Relaxed structures: In5GaSe6

Biaxial strain was applied to a sheet of In5GaSe6 in its plane. Positive strain is tensile. Only the atoms relaxed in the strained cells.

A sheet of In5GaSe6, +1% biaxial strain in its plane, relaxed in PBEsol (GPAW):
12
Lattice="10.543 -0.0022 0 -0.7514 3.9112 0 0 0 18.4273" pbc="T T F"
Se 5.268 3.04 6.538
Se 2.22 0.427 6.604
Se 9.065 1.742 6.677
In 6.751 1.297 7.845
In 3.019 2.608 7.84
In 0.008 0.002 7.99
Ga 0.024 0.005 10.605
In 6.765 1.3 10.606
In 2.988 2.602 10.602
Se 9.142 1.756 11.716
Se 2.142 0.411 11.827
Se 5.258 3.038 11.913

A sheet of In5GaSe6, +2% biaxial strain in its plane, relaxed in PBEsol (GPAW):
12
Lattice="10.6474 -0.0022 0 -0.7589 3.9499 0 0 0 18.4273" pbc="T T F"
Se 2.246 0.432 6.624
Se 5.32 3.07 6.563
Se 9.152 1.758 6.693
In 6.82 1.31 7.847
In 3.049 2.634 7.842
In 0.007 0.001 7.981
Ga 0.023 0.005 10.599
In 6.835 1.313 10.611
In 3.015 2.627 10.607
Se 9.236 1.774 11.695
Se 2.159 0.415 11.807
Se 5.31 3.068 11.894

A sheet of In5GaSe6, +3% biaxial strain in its plane, relaxed in PBEsol (GPAW):
12
Lattice="10.7518 -0.0023 0 -0.7663 3.9887 0 0 0 18.4273" pbc="T T F"
Se 2.271 0.436 6.645
Se 5.372 3.1 6.588
Se 9.238 1.775 6.71
In 6.888 1.323 7.85
In 3.077 2.659 7.843
In 0.006 0.001 7.974
Ga 0.023 0.005 10.594
In 6.906 1.327 10.616
In 3.041 2.652 10.61
Se 9.33 1.793 11.675
Se 2.177 0.418 11.787
Se 5.361 3.098 11.873
